Relaxed structures: NiF2

In NiF2, every Ni atom was replaced by Mn, Co or Zn. Each began in the structure of NiF2, and the atoms and the lattice relaxed within its symmetry.

MnF2 (P42/mnm), held on the lattice of NiF2, spin-polarized, relaxed in PBE (VASP):
{"group": "P4_2/mnm", "cell": {"a": 4.715, "c": 3.094}, "sites": [["F", "4f", 0.2016, 0.7984, 0.5], ["Mn", "2a", 0, 0, 0]]}
